Relaxed structures: In5Al2P7

In In5Al2P7, one In atom in 10 (site 2 of 5) was replaced by Si, Zn or Ge. All runs used one cell of 28 atoms, in which the atoms and the lattice relaxed.

In5Al2P7 (started in P1), relaxed in r2SCAN+D3(BJ)-ATM:
{"group": "Cm", "cell": {"a": 13.498, "b": 4.07, "c": 12.216, "beta": 95.78}, "sites": [["Al", "2a", 0.2871, 0, 0.1443], ["Al", "2a", 0.4277, 0, 0.7131], ["In", "2a", 0.0724, 0.5, 0.28], ["In", "2a", 0.1407, 0, 0.5772], ["In", "2a", 0.2175, 0.5, 0.8617], ["In", "2a", 0.3568, 0.5, 0.4289], ["In", "2a", 0.4976, 0.5, 0.9956], ["P", "2a", 0.031, 0.5, 0.881], ["P", "2a", 0.1164, 0, 0.1712], ["P", "2a", 0.1752, 0.5, 0.4648], ["P", "2a", 0.2601, 0, 0.7521], ["P", "2a", 0.3195, 0.5, 0.0495], ["P", "2a", 0.3895, 0, 0.3133], ["P", "2a", 0.4589, 0.5, 0.6173]]}

Si substituting for In (site 2 of 5) in In5Al2P7 (P1), 1 in 10, relaxed in r2SCAN:
28
Lattice="-6.7002 2.0455 -0.0105 0.0021 8.189 0.0094 1.1941 -4.1083 -12.0523" pbc="T T T"
In -5.465 2.066 -12.05
P 0.667 -2.076 -10.715
P 0.674 2.054 -10.633
In -1.861 -2.07 -10.393
In -1.859 2.046 -10.324
P -2.564 -0.039 -9.04
P -2.555 4.108 -9.002
Al -4.886 -0.02 -8.647
Al -4.872 4.094 -8.589
P -5.422 2.025 -7.481
P -5.404 6.144 -7.432
In -1.192 -0.026 -6.892
In -1.196 4.092 -6.839
P -1.843 2.01 -5.562
P -1.742 6.149 -5.369
In -4.35 2.025 -5.168
In -4.32 6.16 -5.116
P -4.859 4.088 -3.785
P -5.106 8.189 -3.728
In -0.66 2.043 -3.331
Si -0.696 6.142 -3.347
P -1.332 -0.171 -2.23
P -1.278 4.26 -2.204
Al -3.628 4.139 -1.782
Al -3.693 8.14 -1.769
P -4.111 2.046 -0.67
P -4.182 6.137 -0.577
In -6.621 2.018 -0.06

Si substituting for In (site 2 of 5) in In5Al2P7 (P1), 1 in 10, relaxed in PBEsol:
28
Lattice="-6.6751 2.0394 -0.0138 0.0018 8.1638 0.0117 1.1827 -4.099 -11.9955" pbc="T T T"
In -5.451 2.059 -11.993
P 0.657 -2.074 -10.674
P 0.663 2.048 -10.584
In -1.859 -2.068 -10.346
In -1.857 2.038 -10.27
P -2.555 -0.044 -9
P -2.546 4.094 -8.958
Al -4.875 -0.023 -8.61
Al -4.861 4.08 -8.545
P -5.407 2.015 -7.449
P -5.392 6.124 -7.395
In -1.192 -0.029 -6.859
In -1.198 4.079 -6.803
P -1.844 2.001 -5.536
P -1.745 6.129 -5.348
In -4.341 2.016 -5.147
In -4.308 6.142 -5.091
P -4.845 4.073 -3.773
P -5.086 8.164 -3.716
In -0.659 2.037 -3.321
Si -0.692 6.123 -3.333
P -1.323 -0.167 -2.217
P -1.271 4.241 -2.19
Al -3.617 4.128 -1.771
Al -3.679 8.113 -1.759
P -4.094 2.038 -0.669
P -4.167 6.118 -0.567
In -6.591 2.012 -0.065

Si substituting for In (site 2 of 5) in In5Al2P7 (P1), 1 in 10, relaxed in r2SCAN+D3(BJ)-ATM:
28
Lattice="-6.6691 2.0399 -0.0121 0.001 8.1632 0.0034 1.1887 -4.0867 -12.0016" pbc="T T T"
In -5.442 2.068 -12.003
P 0.664 -2.062 -10.673
P 0.672 2.06 -10.594
In -1.854 -2.059 -10.35
In -1.85 2.047 -10.285
P -2.552 -0.032 -9.007
P -2.542 4.102 -8.969
Al -4.865 -0.013 -8.612
Al -4.851 4.089 -8.555
P -5.396 2.026 -7.455
P -5.378 6.133 -7.406
In -1.188 -0.022 -6.867
In -1.191 4.085 -6.814
P -1.833 2.009 -5.541
P -1.734 6.135 -5.354
In -4.332 2.02 -5.15
In -4.301 6.143 -5.098
P -4.839 4.077 -3.774
P -5.082 8.167 -3.72
In -0.661 2.039 -3.314
Si -0.693 6.124 -3.338
P -1.325 -0.17 -2.221
P -1.272 4.25 -2.199
Al -3.613 4.128 -1.777
Al -3.677 8.116 -1.767
P -4.089 2.041 -0.672
P -4.164 6.12 -0.58
In -6.588 2.014 -0.064

Si substituting for In (site 2 of 5) in In5Al2P7 (P1), 1 in 10, relaxed in HSE06:
28
Lattice="-6.7112 2.0322 -0.0199 0.0062 8.1491 0.0046 1.1794 -4.0805 -12.034" pbc="T T T"
In -5.485 2.064 -12.042
P 0.661 -2.063 -10.703
P 0.659 2.055 -10.616
In -1.862 -2.059 -10.385
In -1.872 2.043 -10.316
P -2.575 -0.037 -9.034
P -2.574 4.096 -8.999
Al -4.9 -0.022 -8.645
Al -4.892 4.077 -8.586
P -5.439 2.014 -7.47
P -5.431 6.116 -7.421
In -1.199 -0.022 -6.894
In -1.213 4.082 -6.845
P -1.857 2.006 -5.562
P -1.766 6.128 -5.375
In -4.36 2.013 -5.165
In -4.332 6.128 -5.116
P -4.872 4.065 -3.781
P -5.117 8.15 -3.729
Si -0.702 6.119 -3.364
In -0.658 2.035 -3.348
P -1.34 -0.166 -2.221
P -1.286 4.243 -2.2
Al -3.635 4.118 -1.78
Al -3.695 8.094 -1.78
P -4.112 2.029 -0.665
P -4.191 6.106 -0.574
In -6.618 1.998 -0.076

Zn substituting for In (site 2 of 5) in In5Al2P7 (P1), 1 in 10, relaxed in r2SCAN:
28
Lattice="-6.7415 2.0144 0.0197 -0.0005 8.0559 -0.001 1.2618 -4.0265 -12.2007" pbc="T T T"
P 0.7 -2.019 -10.783
P 0.705 2.021 -10.755
In -1.838 -2.016 -10.523
In -1.833 2.02 -10.5
P -2.553 -0.006 -9.15
P -2.551 4.038 -9.137
Al -4.873 -0.004 -8.698
Al -4.871 4.035 -8.676
P -5.418 2.01 -7.505
P -5.411 6.049 -7.488
In -1.177 -0.041 -7.003
In -1.176 4.072 -6.988
P -1.796 2.01 -5.646
P -1.726 6.05 -5.514
In -4.295 1.972 -5.191
In -4.24 6.085 -5.191
P -4.863 4.033 -3.802
P -4.997 8.049 -3.766
In -0.631 2.014 -3.395
Zn -0.604 6.043 -3.43
P -1.337 -0.11 -2.175
P -1.321 4.139 -2.166
Al -3.647 4.04 -1.763
Al -3.676 8.043 -1.795
P -4.228 2.011 -0.608
P -4.241 6.045 -0.581
In -6.726 2.002 -0.009
In -6.732 6.053 0.01

Zn substituting for In (site 2 of 5) in In5Al2P7 (P1), 1 in 10, relaxed in PBEsol:
28
Lattice="-6.7103 2.0072 0.021 -0.0005 8.0268 -0.0012 1.2586 -4.0117 -12.1453" pbc="T T T"
P 0.696 -2.011 -10.74
P 0.703 2.015 -10.711
In -1.827 -2.009 -10.476
In -1.821 2.013 -10.453
P -2.534 -0.006 -9.108
P -2.532 4.024 -9.095
Al -4.851 -0.004 -8.655
Al -4.848 4.02 -8.631
P -5.393 2.002 -7.464
P -5.387 6.028 -7.446
In -1.171 -0.042 -6.968
In -1.171 4.059 -6.953
P -1.786 2.003 -5.619
P -1.714 6.029 -5.481
In -4.273 1.964 -5.163
In -4.218 6.064 -5.164
P -4.843 4.02 -3.789
P -4.982 8.02 -3.752
In -0.628 2.007 -3.374
Zn -0.599 6.022 -3.413
P -1.323 -0.117 -2.174
P -1.307 4.131 -2.165
Al -3.628 4.025 -1.753
Al -3.656 8.014 -1.788
P -4.211 2.003 -0.604
P -4.224 6.023 -0.576
In -6.697 1.996 -0.011
In -6.702 6.031 0.008

Zn substituting for In (site 2 of 5) in In5Al2P7 (P1), 1 in 10, relaxed in r2SCAN+D3(BJ)-ATM:
28
Lattice="-6.7174 2.0069 0.02 -0.0005 8.026 -0.0011 1.2579 -4.0114 -12.158" pbc="T T T"
P 0.698 -2.012 -10.745
P 0.704 2.014 -10.716
In -1.83 -2.009 -10.487
In -1.825 2.012 -10.464
P -2.543 -0.006 -9.118
P -2.542 4.023 -9.105
Al -4.856 -0.004 -8.666
Al -4.853 4.02 -8.643
P -5.398 2.002 -7.478
P -5.391 6.027 -7.461
In -1.172 -0.041 -6.98
In -1.172 4.058 -6.964
P -1.789 2.002 -5.626
P -1.719 6.028 -5.492
In -4.28 1.965 -5.173
In -4.225 6.063 -5.172
P -4.846 4.019 -3.789
P -4.981 8.019 -3.752
In -0.628 2.007 -3.382
Zn -0.601 6.021 -3.417
P -1.332 -0.111 -2.168
P -1.316 4.125 -2.159
Al -3.635 4.025 -1.756
Al -3.663 8.013 -1.789
P -4.212 2.003 -0.607
P -4.226 6.022 -0.579
In -6.702 1.995 -0.01
In -6.708 6.031 0.01

Zn substituting for In (site 2 of 5) in In5Al2P7 (P1), 1 in 10, relaxed in HSE06:
28
Lattice="-6.7385 2.0216 0.0163 -0.0017 8.0805 0.0109 1.2503 -4.0571 -12.1731" pbc="T T T"
P 0.688 -2.041 -10.756
P 0.691 2.008 -10.728
In -1.848 -2.036 -10.494
In -1.844 2.01 -10.47
P -2.558 -0.022 -9.129
P -2.558 4.03 -9.114
Al -4.88 -0.012 -8.676
Al -4.879 4.038 -8.653
P -5.424 2.005 -7.485
P -5.419 6.054 -7.465
In -1.185 -0.046 -6.983
In -1.186 4.072 -6.966
P -1.797 2.004 -5.634
P -1.736 6.053 -5.513
In -4.294 1.978 -5.176
In -4.245 6.094 -5.171
P -4.866 4.037 -3.795
P -4.979 8.065 -3.758
In -0.638 2.019 -3.38
Zn -0.609 6.063 -3.411
P -1.334 -0.103 -2.165
P -1.323 4.133 -2.153
Al -3.65 4.051 -1.754
Al -3.673 8.074 -1.778
P -4.231 2.016 -0.601
P -4.24 6.062 -0.575
In -6.726 2.016 -0.005
In -6.729 6.074 0.015

Ge substituting for In (site 2 of 5) in In5Al2P7 (P1), 1 in 10, relaxed in r2SCAN:
28
Lattice="-6.7628 2.0384 0.0021 0.0032 8.1641 -0.0065 1.2347 -4.0719 -12.1316" pbc="T T T"
In -5.493 2.054 -12.104
In -5.489 6.109 -12.133
P 0.678 -2.043 -10.729
P 0.676 2.051 -10.702
In -1.865 -2.038 -10.458
In -1.867 2.053 -10.427
P -2.58 -0.006 -9.108
P -2.575 4.105 -9.096
Al -4.901 -0.001 -8.671
Al -4.899 4.092 -8.655
P -5.451 2.04 -7.504
P -5.434 6.135 -7.485
In -1.184 -0.007 -6.971
In -1.177 4.106 -6.953
P -1.82 2.042 -5.637
P -1.757 6.142 -5.515
In -4.326 2.03 -5.203
In -4.303 6.14 -5.179
P -4.88 4.082 -3.801
P -4.999 8.173 -3.789
In -0.632 2.041 -3.413
Ge -0.656 6.126 -3.376
P -1.363 -0.049 -2.16
P -1.335 4.131 -2.143
Al -3.682 4.09 -1.761
Al -3.712 8.152 -1.778
P -4.229 2.039 -0.621
P -4.241 6.123 -0.598

Ge substituting for In (site 2 of 5) in In5Al2P7 (P1), 1 in 10, relaxed in PBEsol:
28
Lattice="-6.7277 2.0228 -0.0001 0.0137 8.1365 -0.0096 1.2211 -4.0518 -12.0713" pbc="T T T"
In -5.462 2.042 -12.046
P 0.671 -2.037 -10.69
P 0.673 2.048 -10.654
In -1.856 -2.032 -10.407
In -1.855 2.048 -10.37
P -2.564 -0.007 -9.065
P -2.551 4.096 -9.049
Al -4.882 -0.006 -8.632
Al -4.872 4.076 -8.611
P -5.425 2.029 -7.471
P -5.406 6.113 -7.449
In -1.178 -0.005 -6.938
In -1.171 4.092 -6.912
P -1.816 2.033 -5.608
P -1.75 6.129 -5.489
In -4.312 2.018 -5.182
In -4.284 6.115 -5.155
P -4.852 4.064 -3.789
P -4.984 8.143 -3.776
In -0.624 2.035 -3.398
Ge -0.651 6.106 -3.365
P -1.35 -0.053 -2.158
P -1.312 4.126 -2.141
Al -3.657 4.077 -1.753
Al -3.686 8.116 -1.772
P -4.198 2.029 -0.621
P -4.209 6.099 -0.591
In -6.671 10.127 -0.012

Ge substituting for In (site 2 of 5) in In5Al2P7 (P1), 1 in 10, relaxed in r2SCAN+D3(BJ)-ATM:
28
Lattice="-6.7385 2.0313 0.0015 0.0027 8.134 -0.0062 1.2295 -4.0574 -12.0843" pbc="T T T"
In -5.473 2.046 -12.057
In -5.47 6.086 -12.087
P 0.675 -2.037 -10.688
P 0.672 2.043 -10.66
In -1.858 -2.03 -10.419
In -1.861 2.045 -10.387
P -2.572 -0.007 -9.073
P -2.566 4.091 -9.06
Al -4.885 -0.001 -8.637
Al -4.882 4.077 -8.62
P -5.431 2.032 -7.475
P -5.415 6.112 -7.456
In -1.18 -0.009 -6.944
In -1.174 4.092 -6.926
P -1.814 2.034 -5.615
P -1.751 6.12 -5.491
In -4.312 2.022 -5.183
In -4.288 6.118 -5.159
P -4.863 4.067 -3.787
P -4.984 8.142 -3.775
In -0.629 2.033 -3.398
Ge -0.654 6.103 -3.361
P -1.359 -0.049 -2.152
P -1.33 4.117 -2.135
Al -3.668 4.076 -1.754
Al -3.699 8.122 -1.772
P -4.214 2.032 -0.621
P -4.225 6.101 -0.597

Ge substituting for In (site 2 of 5) in In5Al2P7 (P1), 1 in 10, relaxed in HSE06:
28
Lattice="-6.7572 2.044 0.0105 -0.0064 8.1545 0.0036 1.2486 -4.0836 -12.1359" pbc="T T T"
In -5.483 -2.043 -12.113
In -5.481 2.051 -12.095
P 0.682 -2.044 -10.724
P 0.681 2.039 -10.702
In -1.857 -2.044 -10.457
In -1.859 2.038 -10.426
P -2.568 -0.016 -9.106
P -2.563 4.085 -9.094
Al -4.889 -0.004 -8.66
Al -4.887 4.081 -8.645
P -5.441 2.034 -7.488
P -5.422 6.119 -7.465
In -1.178 -0.017 -6.97
In -1.171 4.087 -6.954
P -1.816 2.029 -5.636
P -1.751 6.116 -5.519
In -4.316 2.025 -5.192
In -4.286 6.124 -5.166
P -4.879 4.073 -3.795
P -4.986 8.151 -3.781
In -0.635 2.042 -3.41
Ge -0.654 6.127 -3.37
P -1.363 -0.038 -2.149
P -1.335 4.13 -2.142
Al -3.683 4.086 -1.753
Al -3.717 8.148 -1.761
P -4.238 2.038 -0.609
P -4.247 6.116 -0.584
